Crystal record: V4MnNi (P4/mmm)

This crystal was built from Ti4FeNi (P4/mmm) by replacing Ti by V, then replacing Fe by Mn.

Method
r2SCAN: meta-GGA DFT (our DFT code), gave the structure
PBEsol: plane-wave DFT (our DFT code), relaxed for itself
PBEsol+SOC: plane-wave DFT (VASP), at the r2SCAN geometry
MACE-MPA-0: machine-learned potential, relaxed for itself

Computing times, on virtual CPUs of a shared AMD EPYC server
Method | k-points | One run
r2SCAN (our DFT code) | 13×13×5 | 79 s on 1 CPU
PBEsol (our DFT code) | 13×13×5 | 53 s on 1 CPU
PBEsol+SOC (VASP) | 13×13×5 | not given
r2SCAN+rVV10 (our DFT code) | 13×13×5 | 52 s on 1 CPU
MACE-MPA-0 | n/a | under 1 s on 1 CPU
PBEsol+DMFT (w2dynamics) | 18×18×6 | not given
One run is the wall time to compute the 6-atom cell from scratch, at fixed geometry with those k-points, plus any analysis of its bands, orbitals and charges, which differs between methods. DMFT's k-points and times are for primitive cells, which can have fewer atoms, and one run covers its bands and all the iterations of its loop.

r2SCAN tends to overstate a metal's moments. The formation energy's elemental references include antiferromagnetic fcc Mn. The density of states is a broadened average over interpolated bands, and can be 20% or more from the value at the Fermi level itself. The spins were started parallel, and another order may lie lower.

Structure
The crystal is tetragonal (P4/mmm). Its primitive cell in extended XYZ format, in Å:
6
Lattice="2.9572 0 0 0 2.9572 0 0 0 8.799" pbc="T T T"
V 0 0 2.979
V 0 0 5.82
V 1.479 1.479 1.481
V 1.479 1.479 7.318
Mn 0 0 0
Ni 1.479 1.479 4.4

Properties
Formation energy (eV/atom): PBEsol gives −0.127, MACE-MPA-0 gives −0.119
Spin moment per atom (μB): PBEsol gives 0.10, PBEsol+SOC gives 0.13
Volume per atom (Å³): PBEsol gives 12.05, MACE-MPA-0 gives 12.71
Bulk modulus (GPa): PBEsol gives 225, MACE-MPA-0 gives 200
Density of states at E_F (states/eV per atom): PBEsol gives 1.27, PBEsol+SOC gives 1.26
Shear modulus (GPa): PBEsol gives 68, MACE-MPA-0 gives 59

The hybrid HSE06 in our DFT code has no result, as its electronic state failed the program's own checks. The hybrid HISS in our DFT code has no result, as its electronic state failed the program's own checks. Dynamical mean-field theory (PBEsol+DMFT in w2dynamics; U = 6 eV and J = 0.76 eV on Mn d; U = 8.5 eV and J = 0.93 eV on Ni d; U = 4.9 eV and J = 0.64 eV on V d) describes the paramagnet at 600 K. Such results depend on U and J. The paramagnet is a Fermi liquid. It has a mass enhancement of 1.4 and no large unscreened d moment.

Stability
At 0 K, r2SCAN finds no imaginary vibration at the zone centre, though MACE-MPA-0 finds it unstable, with imaginary vibration in a supercell of 24 atoms (down to 37i cm⁻¹).